Relaxed structures: Co3Ni2Si10

A uniaxial stress strained Co3Ni2Si10 along [010]. Positive strain is tensile. Indices refer to the conventional cell of the ordered crystal (C2/m). On the cubic axes of the simpler crystal in which Co and Ni aren't told apart, [010] is of the type <110>. The atoms and the rest of the lattice relaxed, so that the only stress is the imposed one.

Co3Ni2Si10 (C2/m), -3% uniaxial strain along [010], relaxed in PBE (VASP):
{"group": "C2/m", "cell": {"a": 12.666, "b": 3.686, "c": 9.37, "beta": 118.57}, "sites": [["Co", "2c", 0, 0, 0.5], ["Co", "4i", 0.1002, 0.5, 0.9015], ["Ni", "4i", 0.2004, 0, 0.3016], ["Si", "4i", 0.001, 0, 0.7493], ["Si", "4i", 0.0965, 0.5, 0.1453], ["Si", "4i", 0.0996, 0.5, 0.6534], ["Si", "4i", 0.1954, 0, 0.5469], ["Si", "4i", 0.2025, 0, 0.0512]]}

Co3Ni2Si10 (C2/m), -1.5% uniaxial strain along [010], relaxed in PBE (VASP):
{"group": "C2/m", "cell": {"a": 12.636, "b": 3.743, "c": 9.332, "beta": 118.97}, "sites": [["Co", "2c", 0, 0, 0.5], ["Co", "4i", 0.1001, 0.5, 0.9015], ["Ni", "4i", 0.2005, 0, 0.3017], ["Si", "4i", 0.0019, 0, 0.7508], ["Si", "4i", 0.0976, 0.5, 0.1469], ["Si", "4i", 0.0985, 0.5, 0.652], ["Si", "4i", 0.1964, 0, 0.5486], ["Si", "4i", 0.2015, 0, 0.0497]]}

Co3Ni2Si10 (C2/m), +1.5% uniaxial strain along [010], relaxed in PBE (VASP):
{"group": "C2/m", "cell": {"a": 12.592, "b": 3.857, "c": 9.279, "beta": 119.87}, "sites": [["Co", "2c", 0, 0, 0.5], ["Co", "4i", 0.1, 0.5, 0.9015], ["Ni", "4i", 0.2007, 0, 0.3019], ["Si", "4i", 0.0033, 0, 0.7529], ["Si", "4i", 0.0968, 0.5, 0.6498], ["Si", "4i", 0.0992, 0.5, 0.1494], ["Si", "4i", 0.198, 0, 0.5513], ["Si", "4i", 0.2001, 0, 0.0474]]}

Co3Ni2Si10 (C2/m), +3% uniaxial strain along [010], relaxed in PBE (VASP):
{"group": "C2/m", "cell": {"a": 12.57, "b": 3.914, "c": 9.258, "beta": 120.22}, "sites": [["Co", "2c", 0, 0, 0.5], ["Co", "4i", 0.0999, 0.5, 0.9015], ["Ni", "4i", 0.2008, 0, 0.302], ["Si", "4i", 0.004, 0, 0.7537], ["Si", "4i", 0.0961, 0.5, 0.649], ["Si", "4i", 0.1, 0.5, 0.1504], ["Si", "4i", 0.1987, 0, 0.5524], ["Si", "4i", 0.1994, 0, 0.0465]]}

Co3Ni2Si10 (C2/m), +3% uniaxial strain along [010], other dimensions held, relaxed in PBE (VASP):
{"group": "C2/m", "cell": {"a": 12.615, "b": 3.914, "c": 9.302, "beta": 119.45}, "sites": [["Co", "2c", 0, 0, 0.5], ["Co", "4i", 0.1, 0.5, 0.9013], ["Ni", "4i", 0.2007, 0, 0.3018], ["Si", "4i", 0.0041, 0, 0.7539], ["Si", "4i", 0.0961, 0.5, 0.6487], ["Si", "4i", 0.0998, 0.5, 0.1501], ["Si", "4i", 0.1987, 0, 0.5524], ["Si", "4i", 0.1993, 0, 0.0462]]}
